Relaxed structures: Ir4Ga3Al

One point defect at a time was put into Ir4Ga3Al: Ir-on-Al antisite; Ir-on-Ga antisite (site 1 of 2); H interstitial. The perfect cell has 32 atoms. Its lattice was held, and the atoms relaxed.

A neutral Ir-on-Al antisite in Ir4Ga3Al (P4/mmm), 32-atom cell, relaxed in r2SCAN:
{"group": "I4/mmm", "cell": {"a": 5.967, "c": 24.72}, "sites": [["Al", "2a", 0, 0, 0], ["Al", "4c", 0, 0.5, 0], ["Ga", "4d", 0, 0.5, 0.25], ["Ga", "4e", 0, 0, 0.1261], ["Ga", "4e", 0, 0, 0.2503], ["Ga", "4e", 0, 0, 0.3748], ["Ga", "8g", 0, 0.5, 0.1259], ["Ir", "2b", 0, 0, 0.5], ["Ir", "16m", 0.2485, 0.2485, 0.065], ["Ir", "16m", 0.2494, 0.2494, 0.1887]]}

A neutral Ir-on-Al antisite in Ir4Ga3Al (P4/mmm), 32-atom cell, relaxed in PBEsol:
{"group": "I4/mmm", "cell": {"a": 5.954, "c": 24.679}, "sites": [["Al", "2a", 0, 0, 0], ["Al", "4c", 0, 0.5, 0], ["Ga", "4d", 0, 0.5, 0.25], ["Ga", "4e", 0, 0, 0.1262], ["Ga", "4e", 0, 0, 0.2503], ["Ga", "4e", 0, 0, 0.3747], ["Ga", "8g", 0, 0.5, 0.126], ["Ir", "2b", 0, 0, 0.5], ["Ir", "16m", 0.2486, 0.2486, 0.0649], ["Ir", "16m", 0.2494, 0.2494, 0.1886]]}

A neutral Ir-on-Ga antisite (site 1 of 2) in Ir4Ga3Al (P4/mmm), 32-atom cell, relaxed in r2SCAN:
{"group": "Fmm2", "cell": {"a": 8.439, "b": 24.72, "c": 8.439}, "sites": [["Al", "8b", 0.25, 0.25, 0.4979], ["Al", "8c", 0, 0.2496, 0.2492], ["Ga", "4a", 0, 0, 0.7363], ["Ga", "8c", 0, 0.1261, 0.2419], ["Ga", "8c", 0, 0.1268, 0.7527], ["Ga", "8d", 0.236, 0, 0.4932], ["Ga", "16e", 0.2461, 0.1271, 0.9958], ["Ir", "4a", 0, 0, 0.2752], ["Ir", "8c", 0, 0.0605, 0.9974], ["Ir", "8c", 0, 0.0751, 0.4965], ["Ir", "8c", 0, 0.1882, 0.9985], ["Ir", "8c", 0, 0.1924, 0.5003], ["Ir", "16e", 0.2493, 0.0668, 0.7425], ["Ir", "16e", 0.2494, 0.19, 0.7483]]}

A neutral Ir-on-Ga antisite (site 1 of 2) in Ir4Ga3Al (P4/mmm), 32-atom cell, relaxed in PBEsol:
{"group": "Fmm2", "cell": {"a": 8.42, "b": 24.679, "c": 8.42}, "sites": [["Al", "8b", 0.25, 0.25, 0.498], ["Al", "8c", 0, 0.2496, 0.2493], ["Ga", "4a", 0, 0, 0.7364], ["Ga", "8c", 0, 0.1261, 0.2421], ["Ga", "8c", 0, 0.1267, 0.7531], ["Ga", "8d", 0.2359, 0, 0.4927], ["Ga", "16e", 0.2458, 0.127, 0.9956], ["Ir", "4a", 0, 0, 0.2745], ["Ir", "8c", 0, 0.0603, 0.998], ["Ir", "8c", 0, 0.0749, 0.4967], ["Ir", "8c", 0, 0.1883, 0.9986], ["Ir", "8c", 0, 0.1921, 0.5004], ["Ir", "16e", 0.2494, 0.1898, 0.7483], ["Ir", "16e", 0.2494, 0.0664, 0.7421]]}

A neutral H interstitial in Ir4Ga3Al (P4/mmm), 32-atom cell, relaxed in r2SCAN:
{"group": "I4/mmm", "cell": {"a": 5.967, "c": 24.72}, "sites": [["Al", "8f", 0.25, 0.25, 0.25], ["Ga", "8h", 0.2452, 0.2452, 0.5], ["Ga", "16m", 0.2494, 0.2494, 0.373], ["H", "2a", 0, 0, 0], ["Ir", "4e", 0, 0, 0.0698], ["Ir", "4e", 0, 0, 0.1917], ["Ir", "4e", 0, 0, 0.3114], ["Ir", "4e", 0, 0, 0.4351], ["Ir", "8g", 0, 0.5, 0.0644], ["Ir", "8g", 0, 0.5, 0.1897]]}

A neutral H interstitial in Ir4Ga3Al (P4/mmm), 32-atom cell, relaxed in PBEsol:
{"group": "I4/mmm", "cell": {"a": 5.954, "c": 24.679}, "sites": [["Al", "8f", 0.25, 0.25, 0.25], ["Ga", "8h", 0.2457, 0.2457, 0.5], ["Ga", "16m", 0.2491, 0.2491, 0.373], ["H", "2a", 0, 0, 0], ["Ir", "4e", 0, 0, 0.0699], ["Ir", "4e", 0, 0, 0.1915], ["Ir", "4e", 0, 0, 0.3113], ["Ir", "4e", 0, 0, 0.4352], ["Ir", "8g", 0, 0.5, 0.0645], ["Ir", "8g", 0, 0.5, 0.1896]]}
